Computed properties of CaZrMoO6 (P312)

CaZrMoO6 was modelled from CaTiMoO6 (P312; itself made from CaSb2O6 by substitution) by replacing Ti by Zr.

Structure relaxed by PBEsol in the program VASP. Also run on that structure: LAK (VASP). Relaxed separately: the machine-learned potential MACE-MPA-0.

Computing times, on virtual CPUs of a shared server
Method | k-points | Work | Runs | Total CPU time
PBEsol (VASP) | 7×7×7 | 6 cells of 9 atoms, relaxed | 58 | 2.2 h
LAK (VASP) | 7×7×7 | 6 cells of 9 atoms, fixed geometry | 20 | 92 min
MACE-MPA-0 | n/a | 6 cells of 9 atoms, relaxed, some with phonons and elastic constants | 101 | 1.2 min
This crystal was computed as one of a series. A total includes any relaxation, mostly from another method's geometry, and further runs for band edges, spin states, other properties or references, whose cells and meshes can differ.

{"space_group": "P312 (No. 149)", "abc_angstrom": [5.305, 5.305, 4.904], "angles": [90, 90, 120], "sites": [["O", "6l", 0.377, 0.0229, 0.2819], ["Ca", "1a", 0, 0, 0], ["Zr", "1d", 0.3333, 0.6667, 0.5], ["Mo", "1f", 0.6667, 0.3333, 0.5]]}

Ca has 6 O at 2.38 Å; Zr has 6 O at 2.08 Å; Mo has 6 O at 1.92 Å.

Band gap (eV): PBEsol gives 2.71, LAK gives 3.11
Formation energy (eV/atom): PBEsol gives −2.807
Volume per atom (Å³): PBEsol gives 13.28, MACE-MPA-0 gives 14.10
Bulk modulus (GPa): MACE-MPA-0 gives 86
Harmonic-mean electron mass (m_e): PBEsol gives 1.970, LAK gives 2.157

In PBEsol the gap is indirect; the valence edge is mainly O p; the conduction edge is mainly Mo d.

At 0 K, MACE-MPA-0 finds it unstable, with imaginary vibration at the zone centre (down to 75i cm⁻¹).